Computed properties of CsAgSiC (Ama2)

This crystal was modelled from CsAgC2 (P42/mmc) by replacing 50% of the C by Si in an ordered pattern.

How was it computed?
The geometry is from r2SCAN (our DFT code, 500 eV cutoff) under symmetry constraints. Single-point runs followed with the hybrid HSE06 (our DFT code).

Computing times, on virtual CPUs of a shared AMD EPYC server
Method | k-points | One run
r2SCAN (our DFT code) | 5×5×3 | 78 s on 1 CPU
r2SCAN+D3(BJ) (our DFT code) | 5×5×3 | 51 s on 1 CPU
HSE06 (our DFT code) | 3×3×2 | 66 s on 1 CPU
Hartree-Fock (our DFT code) | 3×3×2 | 2.6 min on 1 CPU
One run is the wall time to compute the 8-atom cell from scratch, at fixed geometry with those k-points, plus any analysis of its bands, orbitals and charges, which differs between methods.

An atom moved by 0.8 Å as the cell relaxed, so its bonds may not be those that it was built with. The cell's proportions changed by 26% as it relaxed. A machine-learned potential finds that this structure, once disturbed, distorts and gains at least 32 meV per atom. The formation energy's elemental references include diamond-cubic C.

Where are the atoms?
The crystal is orthorhombic (Ama2). Its primitive cell in POSCAR format:
CsAgSiC
1.0
5.9835 0.2681 0
0.2681 5.9835 0
0 0 8.3188
Si C Ag Cs
2 2 2 2
Direct
0.2323 0.5465 0.5
0.4535 0.7677 0
0.9548 0.5674 0.5
0.4326 0.0452 0
0.4352 0.3822 0
0.6178 0.5648 0.5
0.9369 0.0631 0.25
0.9369 0.0631 0.75

What does the calculation predict?
Method | Band gap (eV) | Formation energy (eV/atom) | Volume per atom (Å³) | Mean static permittivity
r2SCAN | 1.38 | 0.636 | 37.15 | 7.8
HSE06 | 1.87 | n/a | n/a | n/a

In r2SCAN the gap is direct; the valence edge is mainly C p and Si p. Hartree-Fock typically makes a semiconductor's gap 5.9 eV too wide. Hartree-Fock in our DFT code disagrees on the band gap, giving 6.70 eV. VdW-DF2 in the program VASP has no result, as it relaxes the crystal to another structure. Local-orbital PBEsol+D3(BJ) in the program SIESTA has no result, as its relaxation didn't settle in 14 steps.

What is known of its stability?
At 0 K, r2SCAN finds no imaginary vibration at the zone centre, though PBEsol in our DFT code finds a vibration that is very soft or unstable. In r2SCAN it is unstable against its elements.